Computed properties of InGaAl2B2Sb6 (P1)

InGaAl2B2Sb6 was built from GaAlBAs3 (Cm; itself made from GaAs by substitution) by replacing As by Sb, then rearranging the B and Ga atoms into a pattern of space group P1, then replacing 50% of the Ga by In in an ordered pattern.

We optimised the atoms and lattice with plane-wave r2SCAN in our DFT code. We then ran the hybrid HSE06 (VASP) on the result. For comparison we relaxed it with PBEsol (our DFT code) and the machine-learned potential SevenNet-0.

Computing times, on virtual CPUs of a shared AMD EPYC server
Method | k-points | One run
r2SCAN (our DFT code) | 6×6×5 | 3.6 min on 2 CPUs
r2SCAN (VASP) | 6×6×5 | not given
PBEsol (our DFT code) | 6×6×5 | 2.2 min on 2 CPUs
r2SCAN+D3(BJ) (our DFT code) | 6×6×5 | 2 min on 2 CPUs
HSE06 (VASP) | 3×3×3 | not given
HSEsol (VASP) | 3×3×3 | not given
SevenNet-0 | n/a | under 1 s on 1 CPU
One run is the wall time to compute the 12-atom cell from scratch, at fixed geometry with those k-points, plus any analysis of its bands, orbitals and charges, which differs between methods.

Spin-orbit coupling is left out of the properties listed below, though the crystal holds Sb.

The crystal is triclinic, P1 (No. 1), with a = 7.234 Å, b = 7.245 Å, c = 7.305 Å, α = 80.6°, β = 71.0°, γ = 60.1°. Its sites are B (0.331, 0.335, 0.002), (0.658, 0.675, 0.002); In (0.829, 0.343, 0.504); Al (0.000, 0.999, 0.001), (0.499, 0.000, 0.501); Ga (0.179, 0.648, 0.502); Sb (0.398, 0.005, 0.890), (0.883, 0.980, 0.378), (0.037, 0.631, 0.891), (0.540, 0.683, 0.337), (0.236, 0.328, 0.335), (0.661, 0.373, 0.906). Al has 4 Sb at 2.56 to 2.77 Å; In has 4 Sb at 2.73 to 2.79 Å; Ga has 4 Sb at 2.57 to 2.69 Å.

Property | r2SCAN | HSE06 | PBEsol | SevenNet-0
Band gap (eV) | 0.15 | 0.47 | 0.00 | n/a
Formation energy (eV/atom) | 0.096 | n/a | 0.196 | 0.167
Volume per atom (Å³) | 26.14 | n/a | 25.70 | 26.14
Bulk modulus (GPa) | n/a | n/a | n/a | 53

The r2SCAN gap is so narrow that the bands may be crossed or inverted.

At 0 K, SevenNet-0 finds no imaginary vibration at the zone centre. In r2SCAN it is unstable against its elements.